Relaxed structures: CsRbSiBrI5

Biaxial strain was applied to CsRbSiBrI5 in the (001) plane. Positive strain is tensile. Indices refer to the conventional cell of the ordered crystal (Imm2). On the tetragonal axes of the simpler crystal in which Rb and Cs aren't told apart, (001) is of the type {001}. The atoms and the rest of the lattice relaxed, so that the only stress is the imposed one.

CsRbSiBrI5 (Imm2), relaxed in r2SCAN (VASP):
{"group": "Imm2", "cell": {"a": 8.069, "b": 8.119, "c": 11.277}, "sites": [["Br", "2a", 0, 0, 0.7821], ["Cs", "2b", 0, 0.5, 0.2479], ["I", "2a", 0, 0, 0.2347], ["I", "8e", 0.2358, 0.2346, 0.9973], ["Rb", "2b", 0, 0.5, 0.7499], ["Si", "2a", 0, 0, 0.9959]]}

CsRbSiBrI5 (Imm2), +0.8% biaxial strain in the (001) plane, relaxed in r2SCAN (VASP):
{"group": "Imm2", "cell": {"a": 8.134, "b": 8.185, "c": 11.182}, "sites": [["Br", "2a", 0, 0, 0.7807], ["Cs", "2b", 0, 0.5, 0.2478], ["I", "2a", 0, 0, 0.2364], ["I", "8e", 0.2343, 0.2331, 0.9973], ["Rb", "2b", 0, 0.5, 0.7498], ["Si", "2a", 0, 0, 0.996]]}

CsRbSiBrI5 (Imm2), +0.8% biaxial strain in the (001) plane, relaxed in PBEsol (GPAW):
{"group": "Imm2", "cell": {"a": 7.965, "b": 8.008, "c": 10.975}, "sites": [["Br", "2a", 0, 0, 0.7772], ["Cs", "2b", 0, 0.5, 0.248], ["I", "2a", 0, 0, 0.2397], ["I", "8e", 0.2377, 0.2366, 0.9973], ["Rb", "2b", 0, 0.5, 0.7497], ["Si", "2a", 0, 0, 0.9961]]}

CsRbSiBrI5 (Imm2), +1.6% biaxial strain in the (001) plane, relaxed in r2SCAN (VASP):
{"group": "Imm2", "cell": {"a": 8.198, "b": 8.25, "c": 11.082}, "sites": [["Br", "2a", 0, 0, 0.7792], ["Cs", "2b", 0, 0.5, 0.2478], ["I", "2a", 0, 0, 0.2383], ["I", "8e", 0.2328, 0.2316, 0.9973], ["Rb", "2b", 0, 0.5, 0.7497], ["Si", "2a", 0, 0, 0.996]]}

CsRbSiBrI5 (Imm2), +1.6% biaxial strain in the (001) plane, relaxed in PBEsol (GPAW):
{"group": "Imm2", "cell": {"a": 8.028, "b": 8.072, "c": 10.872}, "sites": [["Br", "2a", 0, 0, 0.7755], ["Cs", "2b", 0, 0.5, 0.2479], ["I", "2a", 0, 0, 0.2418], ["I", "8e", 0.2361, 0.235, 0.9973], ["Rb", "2b", 0, 0.5, 0.7496], ["Si", "2a", 0, 0, 0.9961]]}

CsRbSiBrI5 (Imm2), +2.4% biaxial strain in the (001) plane, relaxed in r2SCAN (VASP):
{"group": "Imm2", "cell": {"a": 8.263, "b": 8.315, "c": 10.98}, "sites": [["Br", "2a", 0, 0, 0.7776], ["Cs", "2b", 0, 0.5, 0.2477], ["I", "2a", 0, 0, 0.2402], ["I", "8e", 0.2313, 0.2301, 0.9972], ["Rb", "2b", 0, 0.5, 0.7496], ["Si", "2a", 0, 0, 0.996]]}

CsRbSiBrI5 (Imm2), +2.4% biaxial strain in the (001) plane, relaxed in PBEsol (GPAW):
{"group": "Imm2", "cell": {"a": 8.092, "b": 8.135, "c": 10.767}, "sites": [["Br", "2a", 0, 0, 0.7736], ["Cs", "2b", 0, 0.5, 0.2478], ["I", "2a", 0, 0, 0.244], ["I", "8e", 0.2345, 0.2334, 0.9972], ["Rb", "2b", 0, 0.5, 0.7495], ["Si", "2a", 0, 0, 0.9961]]}

CsRbSiBrI5 (Imm2), +2.4% biaxial strain in the (001) plane, other dimensions held, relaxed in r2SCAN (VASP):
{"group": "Imm2", "cell": {"a": 8.263, "b": 8.315, "c": 11.278}, "sites": [["Br", "2a", 0, 0, 0.7827], ["Cs", "2b", 0, 0.5, 0.248], ["I", "2a", 0, 0, 0.2347], ["I", "8e", 0.2313, 0.23, 0.9971], ["Rb", "2b", 0, 0.5, 0.7502], ["Si", "2a", 0, 0, 0.9959]]}

CsRbSiBrI5 (Imm2), +2.4% biaxial strain in the (001) plane, other dimensions held, relaxed in PBEsol (GPAW):
{"group": "Imm2", "cell": {"a": 8.092, "b": 8.135, "c": 11.071}, "sites": [["Br", "2a", 0, 0, 0.7792], ["Cs", "2b", 0, 0.5, 0.2481], ["I", "2a", 0, 0, 0.2379], ["I", "8e", 0.2345, 0.2334, 0.9972], ["Rb", "2b", 0, 0.5, 0.7501], ["Si", "2a", 0, 0, 0.9961]]}
